Relaxed structures: Ge2SbGaTe5

In Ge2SbGaTe5, one Sb atom in 4 was replaced by Si or Bi. All runs used one cell of 36 atoms, in which the atoms and the lattice relaxed.

Ge2SbGaTe5 (P3m1), relaxed in rev-vdW-DF2 (VASP):
{"group": "P3m1", "cell": {"a": 4.2, "c": 16.724}, "sites": [["Ga", "1a", 0, 0, 0.3239], ["Ge", "1b", "1/3", "2/3", 0.9013], ["Ge", "1c", "2/3", "1/3", 0.1105], ["Sb", "1a", 0, 0, 0.6754], ["Te", "1a", 0, 0, 0.0048], ["Te", "1b", "1/3", "2/3", 0.2096], ["Te", "1b", "1/3", "2/3", 0.5696], ["Te", "1c", "2/3", "1/3", 0.4059], ["Te", "1c", "2/3", "1/3", 0.799]]}

Si substituting for Sb in Ge2SbGaTe5 (P3m1), 1 in 4, relaxed in rev-vdW-DF2 (VASP):
{"group": "P3m1", "cell": {"a": 8.336, "c": 16.758}, "sites": [["Ga", "1a", 0, 0, 0.3195], ["Ga", "3d", 0.0055, 0.5027, 0.3249], ["Ge", "1b", "1/3", "2/3", 0.1048], ["Ge", "1c", "2/3", "1/3", 0.8895], ["Ge", "3d", 0.1655, 0.331, 0.9007], ["Ge", "3d", 0.3372, 0.1686, 0.1105], ["Sb", "3d", 0.5006, 0.0011, 0.6762], ["Si", "1a", 0, 0, 0.6712], ["Te", "1a", 0, 0, 0.0067], ["Te", "1b", "1/3", "2/3", 0.4104], ["Te", "1b", "1/3", "2/3", 0.8], ["Te", "1c", "2/3", "1/3", 0.2107], ["Te", "1c", "2/3", "1/3", 0.5696], ["Te", "3d", 0.1562, 0.3124, 0.5765], ["Te", "3d", 0.1674, 0.3348, 0.2105], ["Te", "3d", 0.3246, 0.1623, 0.7966], ["Te", "3d", 0.3322, 0.1661, 0.405], ["Te", "3d", 0.5009, 0.0017, 0.0049]]}

Bi substituting for Sb in Ge2SbGaTe5 (P3m1), 1 in 4, relaxed in rev-vdW-DF2 (VASP):
{"group": "P3m1", "cell": {"a": 8.42, "c": 16.766}, "sites": [["Bi", "1a", 0, 0, 0.6768], ["Ga", "1a", 0, 0, 0.325], ["Ga", "3d", 0.5015, 0.0029, 0.3225], ["Ge", "1b", "1/3", "2/3", 0.1127], ["Ge", "1c", "2/3", "1/3", 0.9057], ["Ge", "3d", 0.1672, 0.3345, 0.901], ["Ge", "3d", 0.3311, 0.1656, 0.1098], ["Sb", "3d", 0.0008, 0.5004, 0.675], ["Te", "1a", 0, 0, 0.0047], ["Te", "1b", "1/3", "2/3", 0.4017], ["Te", "1b", "1/3", "2/3", 0.7988], ["Te", "1c", "2/3", "1/3", 0.2095], ["Te", "1c", "2/3", "1/3", 0.5701], ["Te", "3d", 0.0014, 0.5007, 0.0057], ["Te", "3d", 0.1658, 0.3315, 0.2091], ["Te", "3d", 0.17, 0.34, 0.5687], ["Te", "3d", 0.3338, 0.1669, 0.4055], ["Te", "3d", 0.3367, 0.1684, 0.801]]}
